Relaxed structures: HfZrO4

Films of HfZrO4 with (100) faces were cut to different thicknesses. Each has the bulk's composition, and bare surfaces. Indices refer to the conventional cell of the ordered crystal (Pmmn). On the tetragonal axes of the simpler crystal in which Zr and Hf aren't told apart, (100) is of the type {100}. The in-plane lattice was held at the bulk's, and all atoms relaxed.

The (100) surface of HfZrO4 (Pmmn), 3.6 Å film, relaxed in PBE (VASP):
12
Lattice="3.6055 0 0 0 10.5093 0 0 0 14.8026" pbc="T T F"
O 0 0.092 6.448
O 0 7.771 6.445
O 0 2.548 6.469
O 0 5.353 6.466
Zr 1.803 1.321 6.942
Hf 1.803 6.561 6.929
Hf 0 3.948 7.874
Zr 0 9.188 7.861
O 1.803 5.157 8.337
O 1.803 7.962 8.333
O 1.803 2.739 8.358
O 1.803 10.417 8.354

The (100) surface of HfZrO4 (Pmmn), 5.4 Å film, relaxed in PBE (VASP):
18
Lattice="3.6055 0 0 0 10.5093 0 0 0 16.6052" pbc="T T F"
O 0 0.304 6.305
O 0 5.55 6.362
Zr 1.803 1.319 6.645
O 0 2.775 6.57
O 0 8.011 6.568
Hf 1.803 6.55 6.674
O 1.803 2.556 8.303
Hf 0 3.832 8.303
O 1.803 5.181 8.303
O 1.803 7.759 8.303
Zr 0 9.084 8.303
O 1.803 10.442 8.303
Hf 1.803 6.55 9.931
Zr 1.803 1.319 9.961
O 0 2.775 10.035
O 0 8.011 10.037
O 0 5.55 10.243
O 0 0.304 10.301

The (100) surface of HfZrO4 (Pmmn), 7.2 Å film, relaxed in PBE (VASP):
24
Lattice="3.6055 0 0 0 10.5093 0 0 0 18.4078" pbc="T T F"
O 0 10.139 6.334
O 0 2.083 6.422
O 0 4.885 6.39
O 0 7.306 6.402
Zr 1.803 0.787 6.773
Hf 1.803 6.014 6.797
Zr 0 8.705 7.844
Hf 0 3.452 7.883
O 1.803 9.822 8.147
O 1.803 4.554 8.16
O 1.803 7.29 8.35
O 1.803 2.062 8.357
O 0 3.22 10.058
O 0 8.447 10.05
O 0 5.956 10.248
O 0 0.687 10.261
Hf 1.803 7.058 10.525
Zr 1.803 1.804 10.564
Hf 0 4.495 11.611
Zr 0 9.722 11.635
O 1.803 3.204 12.006
O 1.803 5.624 12.018
O 1.803 8.426 11.986
O 1.803 0.37 12.073
